Relaxed structures: Fe5CoNi2B8

A uniaxial stress strained Fe5CoNi2B8 along [100]. Positive strain is tensile. Indices refer to the conventional cell of the ordered crystal (Pm). The atoms and the rest of the lattice relaxed, so that the only stress is the imposed one.

Fe5CoNi2B8 (Pm), spin-polarized, relaxed in rSCAN (VASP) (doubtful):
{"group": "Pm", "cell": {"a": 5.439, "b": 2.938, "c": 8.018, "beta": 90.03}, "sites": [["B", "1a", 0.0321, 0, 0.4373], ["B", "1a", 0.0322, 0, 0.9511], ["B", "1a", 0.5345, 0, 0.299], ["B", "1a", 0.5364, 0, 0.8154], ["B", "1b", 0.4684, 0.5, 0.6997], ["B", "1b", 0.4697, 0.5, 0.1832], ["B", "1b", 0.9566, 0.5, 0.0625], ["B", "1b", 0.9654, 0.5, 0.5511], ["Co", "1a", 0.6781, 0, 0.0572], ["Fe", "1a", 0.1763, 0, 0.6891], ["Fe", "1a", 0.677, 0, 0.5653], ["Fe", "1b", 0.3095, 0.5, 0.9404], ["Fe", "1b", 0.3334, 0.5, 0.4388], ["Fe", "1b", 0.8342, 0.5, 0.8092], ["Ni", "1a", 0.1769, 0, 0.1941], ["Ni", "1b", 0.8192, 0.5, 0.3066]]}

Fe5CoNi2B8 (Pm), -2% uniaxial strain along [100], spin-polarized, relaxed in PBEsol (VASP):
{"group": "Pm", "cell": {"a": 5.132, "b": 3.027, "c": 7.874, "beta": 90.44}, "sites": [["B", "1a", 0.0344, 0, 0.0614], ["B", "1a", 0.0384, 0, 0.5586], ["B", "1a", 0.5311, 0, 0.6875], ["B", "1a", 0.5343, 0, 0.188], ["B", "1b", 0.4654, 0.5, 0.3119], ["B", "1b", 0.4682, 0.5, 0.8126], ["B", "1b", 0.9595, 0.5, 0.9403], ["B", "1b", 0.9677, 0.5, 0.4393], ["Co", "1a", 0.6758, 0, 0.9364], ["Fe", "1a", 0.1765, 0, 0.3126], ["Fe", "1a", 0.6776, 0, 0.4359], ["Fe", "1b", 0.3197, 0.5, 0.0629], ["Fe", "1b", 0.3249, 0.5, 0.5658], ["Fe", "1b", 0.8261, 0.5, 0.1858], ["Ni", "1a", 0.1741, 0, 0.8111], ["Ni", "1b", 0.8263, 0.5, 0.6899]]}

Fe5CoNi2B8 (Pm), -1% uniaxial strain along [100], spin-polarized, relaxed in PBEsol (VASP):
{"group": "Pm", "cell": {"a": 5.185, "b": 3.004, "c": 7.872, "beta": 90.43}, "sites": [["B", "1a", 0.0347, 0, 0.0616], ["B", "1a", 0.0362, 0, 0.5582], ["B", "1a", 0.5324, 0, 0.6883], ["B", "1a", 0.5341, 0, 0.1882], ["B", "1b", 0.4658, 0.5, 0.3113], ["B", "1b", 0.4686, 0.5, 0.8129], ["B", "1b", 0.9607, 0.5, 0.9408], ["B", "1b", 0.9664, 0.5, 0.4388], ["Co", "1a", 0.677, 0, 0.9365], ["Fe", "1a", 0.1774, 0, 0.3123], ["Fe", "1a", 0.6771, 0, 0.437], ["Fe", "1b", 0.3203, 0.5, 0.062], ["Fe", "1b", 0.3238, 0.5, 0.5652], ["Fe", "1b", 0.8248, 0.5, 0.1858], ["Ni", "1a", 0.1744, 0, 0.8106], ["Ni", "1b", 0.8264, 0.5, 0.6906]]}

Fe5CoNi2B8 (Pm), +1% uniaxial strain along [100], spin-polarized, relaxed in PBEsol (VASP):
{"group": "Pm", "cell": {"a": 5.289, "b": 2.97, "c": 7.851, "beta": 90.39}, "sites": [["B", "1a", 0.0348, 0, 0.5583], ["B", "1a", 0.035, 0, 0.0615], ["B", "1a", 0.533, 0, 0.6887], ["B", "1a", 0.534, 0, 0.1882], ["B", "1b", 0.4664, 0.5, 0.3111], ["B", "1b", 0.469, 0.5, 0.8131], ["B", "1b", 0.9617, 0.5, 0.9408], ["B", "1b", 0.9653, 0.5, 0.4385], ["Co", "1a", 0.6786, 0, 0.9368], ["Fe", "1a", 0.1781, 0, 0.3116], ["Fe", "1a", 0.6774, 0, 0.4384], ["Fe", "1b", 0.3203, 0.5, 0.0609], ["Fe", "1b", 0.3216, 0.5, 0.5643], ["Fe", "1b", 0.8241, 0.5, 0.1865], ["Ni", "1a", 0.1746, 0, 0.81], ["Ni", "1b", 0.8263, 0.5, 0.6914]]}

Fe5CoNi2B8 (Pm), +2% uniaxial strain along [100], spin-polarized, relaxed in PBEsol (VASP):
{"group": "Pm", "cell": {"a": 5.342, "b": 2.955, "c": 7.837, "beta": 90.37}, "sites": [["B", "1a", 0.0345, 0, 0.5584], ["B", "1a", 0.035, 0, 0.0615], ["B", "1a", 0.533, 0, 0.6886], ["B", "1a", 0.5341, 0, 0.1881], ["B", "1b", 0.4667, 0.5, 0.3111], ["B", "1b", 0.469, 0.5, 0.8132], ["B", "1b", 0.9619, 0.5, 0.9408], ["B", "1b", 0.9651, 0.5, 0.4384], ["Co", "1a", 0.6791, 0, 0.937], ["Fe", "1a", 0.1785, 0, 0.3113], ["Fe", "1a", 0.6775, 0, 0.439], ["Fe", "1b", 0.3202, 0.5, 0.0604], ["Fe", "1b", 0.3208, 0.5, 0.564], ["Fe", "1b", 0.824, 0.5, 0.1868], ["Ni", "1a", 0.1745, 0, 0.8098], ["Ni", "1b", 0.8262, 0.5, 0.6917]]}

Fe5CoNi2B8 (Pm), +2% uniaxial strain along [100], spin-polarized, relaxed in rSCAN (VASP) (doubtful):
{"group": "Pm", "cell": {"a": 5.546, "b": 2.921, "c": 7.984, "beta": 90.03}, "sites": [["B", "1a", 0.0322, 0, 0.9509], ["B", "1a", 0.0329, 0, 0.4369], ["B", "1a", 0.5321, 0, 0.298], ["B", "1a", 0.5365, 0, 0.8166], ["B", "1b", 0.4687, 0.5, 0.1828], ["B", "1b", 0.4694, 0.5, 0.7001], ["B", "1b", 0.9561, 0.5, 0.063], ["B", "1b", 0.967, 0.5, 0.5509], ["Co", "1a", 0.6793, 0, 0.0566], ["Fe", "1a", 0.1783, 0, 0.6894], ["Fe", "1a", 0.6786, 0, 0.5647], ["Fe", "1b", 0.3086, 0.5, 0.9414], ["Fe", "1b", 0.3334, 0.5, 0.4393], ["Fe", "1b", 0.8348, 0.5, 0.8085], ["Ni", "1a", 0.1754, 0, 0.1945], ["Ni", "1b", 0.8164, 0.5, 0.3067]]}

Fe5CoNi2B8 (Pm), +2% uniaxial strain along [100], other dimensions held, spin-polarized, relaxed in PBEsol (VASP):
{"group": "Pm", "cell": {"a": 5.342, "b": 2.985, "c": 7.864, "beta": 90.42}, "sites": [["B", "1a", 0.0347, 0, 0.0611], ["B", "1a", 0.0348, 0, 0.5582], ["B", "1a", 0.5325, 0, 0.6888], ["B", "1a", 0.5339, 0, 0.1883], ["B", "1b", 0.4667, 0.5, 0.3109], ["B", "1b", 0.4692, 0.5, 0.8129], ["B", "1b", 0.9616, 0.5, 0.9409], ["B", "1b", 0.9655, 0.5, 0.4389], ["Co", "1a", 0.6788, 0, 0.937], ["Fe", "1a", 0.1783, 0, 0.3113], ["Fe", "1a", 0.6779, 0, 0.4386], ["Fe", "1b", 0.3196, 0.5, 0.0608], ["Fe", "1b", 0.3212, 0.5, 0.564], ["Fe", "1b", 0.8245, 0.5, 0.1868], ["Ni", "1a", 0.1747, 0, 0.8099], ["Ni", "1b", 0.826, 0.5, 0.6916]]}
